Tetragonal MnAu4Ag from first principles

The starting structure is a calculated one from the Alexandria database (agm005752561).

How was it computed?
We optimised the atoms and lattice with plane-wave r2SCAN in our DFT code, keeping the symmetry. We then ran all-electron LDA (VWN) (FLEUR) on the result. For comparison we relaxed it with PBEsol (our DFT code) and the machine-learned potential MACE-MPA-0.

Computing times, on virtual CPUs of a shared AMD EPYC server
Method | k-points | One run
r2SCAN (our DFT code) | 11×11×4 | 80 s on 1 CPU
r2SCAN (VASP) | 11×11×4 | not given
PBEsol (our DFT code) | 11×11×4 | 53 s on 1 CPU
LDA (VWN) (FLEUR) | 11×11×4 | not given
SCAN+rVV10 (VASP) | 11×11×4 | not given
r2SCAN (our DFT code, second run) | 11×11×4 | 48 s on 1 CPU
HSE06 (our DFT code) | 10×10×4 | 75 s on 12 CPUs
HSEsol (our DFT code) | 10×10×4 | 43 s on 12 CPUs
MACE-MPA-0 | n/a | under 1 s on 1 CPU
PBEsol+DMFT (w2dynamics) | 10×10×4 | not given
One run is the wall time to compute the 6-atom cell from scratch, at fixed geometry with those k-points, plus any analysis of its bands, orbitals and charges, which differs between methods. DMFT's k-points and times are for primitive cells, which can have fewer atoms, and one run covers its bands and all the iterations of its loop.

The formation energy's elemental references include antiferromagnetic fcc Mn. The density of states is a broadened average over interpolated bands, and can be 20% or more from the value at the Fermi level itself. Bulk MnAu4Ag was computed with parallel spins. At its relaxed geometry under PBEsol, the lower of two antiparallel starts ends about 20 meV per magnetic atom lower, so the moment, gap and stability given are not the ground state's.

Where are the atoms?
The crystal is tetragonal (P4/mmm). Its primitive cell in POSCAR format:
MnAu4Ag
1.0
3.4367 0 0
0 3.4367 0
0 0 8.7795
Mn Ag Au
1 1 4
Direct
0 0 0
0.5 0.5 0.5
0 0 0.3307
0 0 0.6693
0.5 0.5 0.1595
0.5 0.5 0.8405

What does the calculation predict?
Property | r2SCAN | PBEsol | MACE-MPA-0 | LDA (VWN)
Formation energy (eV/atom) | −0.165 | −0.020 | −0.067 | n/a
Spin moment per atom (μB) | 0.74 | 0.70 | n/a | 0.70
Volume per atom (Å³) | 17.28 | 16.58 | 17.78 | n/a
Bulk modulus (GPa) | n/a | n/a | 110 | n/a
Density of states at E_F (states/eV per atom) | 0.31 | 0.38 | n/a | 0.41
Highest phonon at Γ (cm⁻¹) | n/a | 181 | 158 | n/a

It has no band gap in r2SCAN. It has none in HSE06 or HSEsol either. Dynamical mean-field theory (PBEsol+DMFT in w2dynamics; U = 6 eV and J = 0.76 eV on Mn d) describes the paramagnet at 600 K. Such results depend on U and J. The paramagnet is a metal whose carriers scatter strongly off the large moments of Mn, so no mass enhancement is given. It has unscreened d moments of up to 3.9 μB.

What is known of its stability?
At 0 K, PBEsol finds almost no stiffness against one strain.